Computed properties of Ti2Zn5Rh (I4/mmm)

This crystal was modelled from TiRh3 (Pm-3m) by replacing 83.3% of the Rh by Zn in an ordered pattern.

VASP relaxed the cell in PBEsol, with PBE PAW potentials (Ti_sv, Zn, Rh_pv), a 450 eV cutoff, Gaussian smearing of 0.1 eV. That geometry also served for LAK (VASP). A copy was also relaxed with the machine-learned potential PET-OMAD-S.

Computing times, on virtual CPUs of a shared server
Method | k-points | One run
PBEsol (VASP) | 9×9×9 | 3.1 min on 1 CPU
LAK (VASP) | 9×9×9 | 7.2 min on 4 CPUs
PET-OMAD-S | n/a | under 1 s on 1 CPU
One run is the wall time to compute the 8-atom cell from scratch, at fixed geometry with those k-points, plus any analysis of its bands, orbitals and charges, which differs between methods.

The density of states is a broadened average over interpolated bands, and can be 20% or more from the value at the Fermi level itself.

Method | Formation energy (eV/atom) | Volume per atom (Å³) | Bulk modulus (GPa) | Density of states within 0.4 eV of E_F (states/eV per atom)
PBEsol | −0.261 | 14.19 | n/a | 0.80
PET-OMAD-S | −0.273 | 14.19 | 127 | n/a
LAK | n/a | n/a | n/a | 0.72

It has no band gap in PBEsol.

At 0 K, PET-OMAD-S finds no imaginary vibration in a supercell of 64 atoms.

The crystal is tetragonal (I4/mmm). Its primitive cell in POSCAR format:
Ti2Zn5Rh
1.0
4.036 0 3.75
0 3.75 3.75
0 -3.75 3.75
Ti Zn Rh
2 5 1
Direct
0 0 0
0 0.5 0.5
0.5 0 0.5
0.5 0.5 0
0.5 0 0
0.5 0.5 0.5
0 0.5 0
0 0 0.5